Relaxed structures: InN

In InN, every In atom was replaced by Al, Ti or Y. Each began in the structure of InN, and the atoms and the lattice relaxed within its symmetry.

TiN (Fm-3m), held on the lattice of InN, relaxed in PBEsol (Quantum ESPRESSO):
{"group": "Fm-3m", "cell": {"a": 4.653}, "sites": [["N", "4b", 0, 0, 0.5], ["Ti", "4a", 0, 0, 0]]}
